Relaxed structures: CaTa4O11

In CaTa4O11, one Ta atom in 8 (site 2 of 2) was replaced by V or Hf. All runs used one cell of 32 atoms, in which the atoms and the lattice relaxed.

CaTa4O11 (P6322), relaxed in HSE06:
{"group": "P6_322", "cell": {"a": 6.213, "c": 12.269}, "sites": [["Ca", "2c", "1/3", "2/3", 0.25], ["O", "4f", "1/3", "2/3", 0.0339], ["O", "6g", 0, 0.2459, 0], ["O", "12i", 0.0547, 0.4347, 0.6556], ["Ta", "2d", "1/3", "2/3", 0.75], ["Ta", "6g", 0, 0.3585, 0.5]]}

CaTa4O11 (P6322), relaxed in PBEsol:
{"group": "P6_322", "cell": {"a": 6.203, "c": 12.296}, "sites": [["Ca", "2c", "1/3", "2/3", 0.25], ["O", "4f", "1/3", "2/3", 0.0349], ["O", "6g", 0, 0.2471, 0], ["O", "12i", 0.0539, 0.4345, 0.6558], ["Ta", "2d", "1/3", "2/3", 0.75], ["Ta", "6g", 0, 0.3607, 0.5]]}

CaTa4O11 (P6322), relaxed in r2SCAN:
{"group": "P6_322", "cell": {"a": 6.221, "c": 12.288}, "sites": [["Ca", "2c", "1/3", "2/3", 0.25], ["O", "4f", "1/3", "2/3", 0.034], ["O", "6g", 0, 0.2457, 0], ["O", "12i", 0.0545, 0.4343, 0.6557], ["Ta", "2d", "1/3", "2/3", 0.75], ["Ta", "6g", 0, 0.3585, 0.5]]}

CaTa4O11 (P6322), relaxed in r2SCAN+D3(BJ):
{"group": "P6_322", "cell": {"a": 6.207, "c": 12.264}, "sites": [["Ca", "2c", "1/3", "2/3", 0.25], ["O", "4f", "1/3", "2/3", 0.0344], ["O", "6g", 0, 0.2463, 0], ["O", "12i", 0.0541, 0.433, 0.656], ["Ta", "2d", "1/3", "2/3", 0.75], ["Ta", "6g", 0, 0.359, 0.5]]}

V substituting for Ta (site 2 of 2) in CaTa4O11 (P6322), 1 in 8, relaxed in HSE06:
32
Lattice="6.3277 0 0 -3.1639 5.301 -0.0431 0 -0.0996 12.0967" pbc="T T T"
O 1.252 0 0
V 4.294 0 0
Ta 1.141 1.899 -0.012
O 2.257 4.032 0.049
O -0.094 3.481 0.368
O 3.759 0.284 1.715
O 1.52 1.975 1.894
O 4.136 3.032 1.879
Ca 0 3.494 2.925
Ta 3.169 1.737 2.979
O 2.625 0.222 4.133
O 4.793 1.948 4.11
O 2.19 2.979 4.131
O 0.049 3.502 5.612
Ta 2.248 -0.05 6.048
O 4.934 -0.05 6.048
O 0.841 1.297 6.009
Ta -1.111 1.866 6.012
Ta 2.053 3.335 6.041
O -2.323 3.904 6.044
O 3.213 1.699 6.441
O -0.974 2.223 7.922
O 1.629 3.253 7.944
O -0.538 4.979 7.92
Ca 3.164 1.708 9.128
Ta 0.005 3.465 9.075
O 0.972 2.17 10.175
O -1.644 3.226 10.159
O 0.595 4.918 10.338
O 3.07 1.72 11.686
O 5.421 1.17 12.004
Ta -2.023 3.302 12.066

V substituting for Ta (site 2 of 2) in CaTa4O11 (P6322), 1 in 8, relaxed in PBEsol:
32
Lattice="6.3119 0 0 -3.156 5.2793 -0.0396 0 -0.0907 12.1413" pbc="T T T"
O 1.248 0 0
V 4.255 0 0
Ta 1.135 1.908 -0.009
O 2.269 3.99 0.022
O -0.078 3.512 0.365
O 3.749 0.284 1.735
O 1.513 1.983 1.904
O 4.141 3.026 1.889
Ca -0.007 3.484 2.934
Ta 3.16 1.736 2.993
O 2.617 0.223 4.147
O 4.781 1.949 4.127
O 2.181 2.982 4.147
O 0.046 3.489 5.621
O 0.838 1.299 6.031
Ta -1.118 1.875 6.037
Ta 2.261 -0.045 6.071
O 4.901 -0.045 6.071
Ta 2.038 3.314 6.065
O -2.318 3.889 6.071
O 3.202 1.699 6.481
O -0.975 2.207 7.955
O 1.625 3.24 7.975
O -0.539 4.966 7.954
Ta 0.004 3.453 9.109
Ca 3.149 1.705 9.168
O 0.985 2.163 10.212
O -1.643 3.205 10.198
O 0.593 4.904 10.367
O 3.078 1.677 11.736
O 5.424 1.199 12.079
Ta 4.291 3.281 12.111

V substituting for Ta (site 2 of 2) in CaTa4O11 (P6322), 1 in 8, relaxed in r2SCAN:
32
Lattice="6.3245 0 0 -3.1622 5.3044 -0.0396 0 -0.0913 12.1332" pbc="T T T"
O 1.262 0 0
V 4.278 0 0
Ta 1.142 1.905 -0.011
O 2.27 4.02 0.036
O -0.083 3.506 0.367
O 3.759 0.285 1.734
O 1.516 1.981 1.902
O 4.14 3.038 1.888
Ca -0.001 3.5 2.939
Ta 3.166 1.743 2.99
O 2.619 0.227 4.146
O 4.791 1.954 4.125
O 2.185 2.99 4.145
O 0.045 3.507 5.628
O 0.835 1.298 6.029
Ta -1.114 1.872 6.032
Ta 2.252 -0.046 6.067
O 4.915 -0.046 6.067
Ta 2.048 3.341 6.061
O -2.327 3.915 6.065
O 3.207 1.707 6.466
O -0.977 2.223 7.949
O -0.543 4.986 7.947
O 1.629 3.259 7.968
Ta 0.003 3.47 9.103
Ca 3.161 1.713 9.154
O 0.977 2.175 10.206
O -1.646 3.232 10.191
O 0.596 4.928 10.36
O 3.079 1.707 11.727
O 5.432 1.193 12.058
Ta -2.021 3.308 12.104

V substituting for Ta (site 2 of 2) in CaTa4O11 (P6322), 1 in 8, relaxed in r2SCAN+D3(BJ):
32
Lattice="6.3085 0 0 -3.1543 5.2892 -0.0387 0 -0.089 12.11" pbc="T T T"
O 1.261 0 0
V 4.264 0 0
Ta 1.139 1.902 -0.01
O 2.267 4.003 0.032
O -0.079 3.505 0.365
O 3.754 0.282 1.734
O 1.506 1.972 1.902
O 4.131 3.038 1.888
Ca -0.001 3.491 2.937
Ta 3.157 1.74 2.984
O 2.607 0.227 4.136
O 4.783 1.944 4.114
O 2.181 2.992 4.133
O 0.044 3.497 5.611
O 0.833 1.298 6.017
Ta -1.114 1.87 6.021
Ta 2.041 3.33 6.05
Ta 2.249 -0.045 6.055
O 4.895 -0.045 6.055
O -2.321 3.902 6.055
O 3.198 1.703 6.46
O -0.973 2.208 7.938
O -0.548 4.973 7.935
O 1.629 3.256 7.957
Ca 3.153 1.709 9.135
Ta 0.003 3.46 9.087
O 0.976 2.162 10.183
O -1.648 3.228 10.169
O 0.6 4.918 10.338
O 3.076 1.695 11.706
O 5.421 1.197 12.04
Ta -2.015 3.298 12.082

Hf substituting for Ta (site 2 of 2) in CaTa4O11 (P6322), 1 in 8, spin-polarized, relaxed in HSE06:
32
Lattice="6.328 0 0 -3.164 5.3932 0.0061 0 0.014 12.2718" pbc="T T T"
O 1.667 0 0
Hf 3.932 0 0
O 5.679 1.097 0.037
Ta -2.013 3.507 0.008
O -0.007 3.468 0.378
O 1.613 2.108 1.874
O 4.23 3.027 1.883
O 3.716 0.265 2.019
Ta 3.183 1.779 3.076
Ca 0.011 3.594 3.141
O 4.743 2.078 4.235
O 2.11 3.039 4.237
O 2.535 0.323 4.258
O -0.028 3.615 5.73
Ta 2.154 0.007 6.136
O 4.839 0.007 6.136
O 0.742 1.352 6.141
Ta 1.993 3.468 6.124
O 3.906 4.055 6.137
Ta 5.157 1.939 6.154
O 3.136 1.792 6.548
O -1.054 2.369 8.041
O 1.578 3.329 8.043
O -0.629 5.084 8.02
Ca 3.175 1.813 9.137
Ta 0.019 3.628 9.202
O 0.552 5.142 10.259
O 1.066 2.38 10.395
O -1.551 3.299 10.404
O 3.157 1.939 11.9
O 2.515 4.31 12.241
Ta 1.151 1.9 12.27

Hf substituting for Ta (site 2 of 2) in CaTa4O11 (P6322), 1 in 8, spin-polarized, relaxed in PBEsol:
32
Lattice="6.2481 0 0 -3.124 5.3766 0.0021 0 0.0049 12.3429" pbc="T T T"
O 1.519 0 0
Hf 3.991 0 0
O -0.741 1.387 0.006
Ta 1.145 1.962 0.012
O -0.004 3.558 0.486
O 1.557 2.035 1.927
O 4.141 3.036 1.924
O 3.742 0.277 2.026
Ta 3.15 1.777 3.079
Ca 0.008 3.583 3.091
O 2.525 0.295 4.273
O 4.705 2.077 4.269
O 2.08 3.024 4.264
O -0.017 3.593 5.76
Ta 2.208 0.002 6.171
O 4.726 0.002 6.171
O 0.748 1.333 6.173
Ta 5.103 1.944 6.187
Ta 1.979 3.437 6.158
O 3.872 4.048 6.172
O 3.107 1.788 6.585
O -1.044 2.357 8.081
O 1.581 3.305 8.076
O -0.599 5.086 8.072
Ca 3.132 1.799 9.254
Ta 0.026 3.604 9.266
O 0.618 5.104 10.319
O 1.017 2.345 10.421
O -1.567 3.346 10.418
O 3.12 1.824 11.859
Ta -1.979 3.419 12.333
O 2.383 3.995 12.339

Hf substituting for Ta (site 2 of 2) in CaTa4O11 (P6322), 1 in 8, spin-polarized, relaxed in r2SCAN:
32
Lattice="6.3229 0 0 -3.1614 5.3992 0.0033 0 0.0077 12.2952" pbc="T T T"
O 1.649 0 0
Hf 3.937 0 0
O -0.666 1.139 0.032
Ta -2.014 3.503 0.005
O -0.006 3.483 0.388
O 1.609 2.104 1.88
O 4.228 3.029 1.889
O 3.721 0.261 2.018
Ta 3.183 1.777 3.08
Ca 0.011 3.594 3.14
O 4.744 2.074 4.241
O 2.111 3.04 4.242
O 2.534 0.317 4.261
O -0.026 3.614 5.737
Ta 2.167 0.004 6.148
O 4.821 0.004 6.148
Ta 1.995 3.468 6.133
O 3.905 4.061 6.146
O 0.743 1.346 6.152
Ta 5.157 1.939 6.165
O 3.136 1.793 6.562
O -0.627 5.09 8.038
O -1.051 2.367 8.057
O 1.583 3.332 8.058
Ca 3.172 1.813 9.158
Ta 0.021 3.63 9.218
O 0.559 5.146 10.281
O 1.067 2.378 10.41
O -1.553 3.303 10.419
O 3.155 1.924 11.911
Ta 1.147 1.904 12.293
O 2.496 4.267 12.266

Hf substituting for Ta (site 2 of 2) in CaTa4O11 (P6322), 1 in 8, spin-polarized, relaxed in r2SCAN+D3(BJ):
32
Lattice="6.3076 0 0 -3.1538 5.3871 0.0025 0 0.0058 12.2721" pbc="T T T"
O 1.644 0 0
Hf 3.925 0 0
O -0.667 1.139 0.029
Ta -2.011 3.494 0.005
O -0.008 3.476 0.39
O 1.601 2.096 1.878
O 4.218 3.026 1.888
O 3.72 0.255 2.016
Ta 3.176 1.772 3.074
Ca 0.011 3.583 3.133
O 2.522 0.313 4.249
O 4.738 2.065 4.23
O 2.108 3.036 4.23
O -0.026 3.605 5.721
Ta 2.166 0.003 6.136
O 4.805 0.003 6.136
O 0.743 1.345 6.14
Ta 1.99 3.457 6.121
O 3.897 4.048 6.134
Ta 5.143 1.936 6.153
O 3.128 1.788 6.553
O -1.046 2.357 8.044
O 1.584 3.328 8.045
O -0.632 5.08 8.026
Ca 3.165 1.81 9.142
Ta 0.022 3.621 9.2
O 0.566 5.137 10.259
O 1.064 2.367 10.386
O -1.553 3.297 10.396
O 3.146 1.917 11.885
O 2.487 4.254 12.246
Ta 1.143 1.899 12.269
